Relaxed structures: SiS2

In SiS2, one Si atom in 9 was replaced by Ru, Rh or Ir. All runs used one cell of 27 atoms, in which the atoms and the lattice relaxed.

Ru substituting for Si in SiS2 (P-3m1), 1 in 9, spin-polarized, relaxed in r2SCAN+D3(BJ) (our DFT code):
{"group": "R-3m", "cell": {"a": 9.903, "c": 17.31}, "sites": [["Ru", "3a", 0, 0, 0], ["S", "18h", 0.1039, 0.552, 0.5921], ["S", "18h", 0.1106, 0.2211, 0.5906], ["S", "18h", 0.111, 0.5555, 0.9249], ["Si", "6c", 0, 0, 0.3338], ["Si", "18f", 0, 0.3352, 0]]}

Ru substituting for Si in SiS2 (P-3m1), 1 in 9, spin-polarized, relaxed in rVV10 (our DFT code):
{"group": "R-3m", "cell": {"a": 10.093, "c": 17.034}, "sites": [["Ru", "3a", 0, 0, 0], ["S", "18h", 0.1042, 0.5521, 0.5909], ["S", "18h", 0.1103, 0.2206, 0.5882], ["S", "18h", 0.111, 0.222, 0.2563], ["Si", "6c", 0, 0, 0.3345], ["Si", "18f", 0, 0.3355, 0]]}

Rh substituting for Si in SiS2 (P-3m1), 1 in 9, relaxed in r2SCAN+D3(BJ) (our DFT code):
{"group": "R-3m", "cell": {"a": 9.926, "c": 16.839}, "sites": [["Rh", "3a", 0, 0, 0], ["S", "18h", 0.1048, 0.5524, 0.5912], ["S", "18h", 0.1106, 0.2211, 0.588], ["S", "18h", 0.1106, 0.2212, 0.2573], ["Si", "6c", 0, 0, 0.3358], ["Si", "18f", 0, 0.3343, 0]]}

Rh substituting for Si in SiS2 (P-3m1), 1 in 9, relaxed in rVV10 (our DFT code):
{"group": "R-3m", "cell": {"a": 10.094, "c": 16.852}, "sites": [["Rh", "3a", 0, 0, 0], ["S", "18h", 0.1047, 0.5523, 0.5904], ["S", "18h", 0.1105, 0.221, 0.5868], ["S", "18h", 0.1105, 0.221, 0.2564], ["Si", "6c", 0, 0, 0.3363], ["Si", "18f", 0, 0.3344, 0]]}

Rh substituting for Si in SiS2 (P-3m1), 1 in 9, relaxed in vdW-DF3-opt2 (Quantum ESPRESSO):
{"group": "R-3m", "cell": {"a": 9.994, "c": 16.617}, "sites": [["Rh", "3a", 0, 0, 0], ["S", "18h", 0.1058, 0.5529, 0.5895], ["S", "18h", 0.1105, 0.221, 0.5859], ["S", "18h", 0.1106, 0.2212, 0.2551], ["Si", "6c", 0, 0, 0.3359], ["Si", "18f", 0, 0.3343, 0]]}

Rh substituting for Si in SiS2 (P-3m1), 1 in 9, relaxed in HSE06+D3(BJ) (VASP):
{"group": "R-3m", "cell": {"a": 9.818, "c": 16.131}, "sites": [["Rh", "3a", 0, 0, 0], ["S", "18h", 0.1045, 0.5523, 0.5889], ["S", "18h", 0.1104, 0.2207, 0.5859], ["S", "18h", 0.1108, 0.2216, 0.2541], ["Si", "6c", 0, 0, 0.335], ["Si", "18f", 0, 0.3349, 0]]}

Ir substituting for Si in SiS2 (P-3m1), 1 in 9, spin-polarized, relaxed in r2SCAN+D3(BJ) (our DFT code) (doubtful):
{"group": "R-3m", "cell": {"a": 9.92, "c": 17.195}, "sites": [["Ir", "3a", 0, 0, 0], ["S", "18h", 0.1048, 0.5524, 0.5925], ["S", "18h", 0.1104, 0.2208, 0.5899], ["S", "18h", 0.1108, 0.2217, 0.2579], ["Si", "6c", 0, 0, 0.335], ["Si", "18f", 0, 0.3359, 0]]}

Ir substituting for Si in SiS2 (P-3m1), 1 in 9, spin-polarized, relaxed in rVV10 (our DFT code) (doubtful):
{"group": "R-3m", "cell": {"a": 10.1, "c": 16.982}, "sites": [["Ir", "3a", 0, 0, 0], ["S", "18h", 0.105, 0.5525, 0.591], ["S", "18h", 0.1103, 0.2206, 0.5874], ["S", "18h", 0.1105, 0.2211, 0.2567], ["Si", "6c", 0, 0, 0.3362], ["Si", "18f", 0, 0.3356, 0]]}
